Relaxed structures: RuAs2

One point defect at a time was put into RuAs2: Ru vacancy; As-on-Ru antisite; N interstitial. The perfect cell has 24 atoms. Its lattice was held, and the atoms relaxed.

A neutral Ru vacancy in RuAs2 (Pnnm), 24-atom cell, relaxed in r2SCAN:
{"group": "C2/m", "cell": {"a": 10.87, "b": 12.003, "c": 8.247, "beta": 131.23}, "sites": [["As", "4i", 0.0911, 0.5, 0.3598], ["As", "4i", 0.1059, 0, 0.3831], ["As", "8j", 0.0968, 0.2513, 0.3641], ["As", "8j", 0.2229, 0.1142, 0.1303], ["As", "8j", 0.2308, 0.3746, 0.1297], ["Ru", "2b", 0, 0.5, 0], ["Ru", "4g", 0, 0.2544, 0], ["Ru", "4h", 0, 0.1243, 0.5], ["Ru", "4h", 0, 0.3779, 0.5]]}

A neutral Ru vacancy in RuAs2 (Pnnm), 24-atom cell, relaxed in PBE:
{"group": "C2/m", "cell": {"a": 10.965, "b": 12.041, "c": 8.306, "beta": 131.31}, "sites": [["As", "4i", 0.0904, 0.5, 0.3584], ["As", "4i", 0.1045, 0, 0.3798], ["As", "8j", 0.0962, 0.2513, 0.363], ["As", "8j", 0.2232, 0.115, 0.1317], ["As", "8j", 0.2315, 0.3745, 0.131], ["Ru", "2b", 0, 0.5, 0], ["Ru", "4g", 0, 0.2547, 0], ["Ru", "4h", 0, 0.1242, 0.5], ["Ru", "4h", 0, 0.3778, 0.5]]}

A neutral As-on-Ru antisite in RuAs2 (Pnnm), 24-atom cell, relaxed in r2SCAN:
{"group": "C2/m", "cell": {"a": 10.87, "b": 12.003, "c": 8.247, "beta": 131.23}, "sites": [["As", "2a", 0, 0, 0], ["As", "4i", 0.0918, 0.5, 0.3607], ["As", "4i", 0.111, 0, 0.3932], ["As", "8j", 0.0985, 0.2509, 0.3654], ["As", "8j", 0.2317, 0.3749, 0.1337], ["As", "8j", 0.2385, 0.1342, 0.1366], ["Ru", "2b", 0, 0.5, 0], ["Ru", "4g", 0, 0.2557, 0], ["Ru", "4h", 0, 0.1257, 0.5], ["Ru", "4h", 0, 0.3721, 0.5]]}

A neutral As-on-Ru antisite in RuAs2 (Pnnm), 24-atom cell, relaxed in PBE:
{"group": "C2/m", "cell": {"a": 10.965, "b": 12.041, "c": 8.306, "beta": 131.31}, "sites": [["As", "2a", 0, 0, 0], ["As", "4i", 0.0901, 0.5, 0.3586], ["As", "4i", 0.1115, 0, 0.3934], ["As", "8j", 0.0978, 0.2504, 0.3641], ["As", "8j", 0.2319, 0.3745, 0.1362], ["As", "8j", 0.2405, 0.134, 0.1374], ["Ru", "2b", 0, 0.5, 0], ["Ru", "4g", 0, 0.2539, 0], ["Ru", "4h", 0, 0.1256, 0.5], ["Ru", "4h", 0, 0.372, 0.5]]}

A neutral N interstitial in RuAs2 (Pnnm), 24-atom cell, spin-polarized, relaxed in r2SCAN:
25
Lattice="5.435 0 -6.0014 -5.435 0 -6.0014 -5.435 6.2023 0" pbc="T T T"
As -1.756 0.743 -10.502
Ru -2.723 3.028 -10.502
As -3.671 5.286 -10.502
As -0.929 3.902 -9.04
Ru -5.394 6.186 -8.967
As -4.424 2.199 -8.941
As -6.174 3.92 -8.805
As -1.762 0.828 -7.503
Ru -2.659 3.088 -7.528
As -3.596 5.364 -7.478
As -0.739 3.92 -6.199
As 1.011 2.199 -6.063
As -4.533 2.254 -6.037
As -6.364 3.902 -5.964
Ru -5.436 6.181 -5.993
As -1.847 0.699 -4.501
Ru -2.913 2.969 -4.501
N -1.074 3.47 -4.501
As -3.685 5.308 -4.501
As -4.533 2.254 -2.965
Ru -5.436 6.181 -3.009
As -1.762 0.828 -1.499
Ru -2.659 3.088 -1.474
As -3.596 5.364 -1.524
Ru -5.394 6.186 -0.035

A neutral N interstitial in RuAs2 (Pnnm), 24-atom cell, spin-polarized, relaxed in PBE:
25
Lattice="5.4827 0 -6.0203 -5.4827 0 -6.0203 -5.4827 6.239 0" pbc="T T T"
As -1.769 0.758 -10.536
Ru -2.75 3.043 -10.536
As -3.71 5.308 -10.536
As -0.94 3.935 -9.071
As -4.462 2.2 -8.97
Ru -5.442 6.228 -8.997
As -6.226 3.951 -8.824
As -1.777 0.844 -7.526
Ru -2.683 3.111 -7.547
As -3.629 5.391 -7.501
As -0.743 3.951 -6.226
As 1.021 2.2 -6.081
As -4.572 2.265 -6.057
Ru -10.924 6.228 -6.053
As -6.423 3.935 -5.98
Ru -5.485 6.217 -6.011
As -1.866 0.704 -4.515
Ru -2.933 2.99 -4.515
N -1.073 3.461 -4.515
As -3.72 5.326 -4.515
As -4.572 2.265 -2.973
Ru -5.485 6.217 -3.019
As -1.777 0.844 -1.504
Ru -2.683 3.111 -1.483
As -3.629 5.391 -1.53
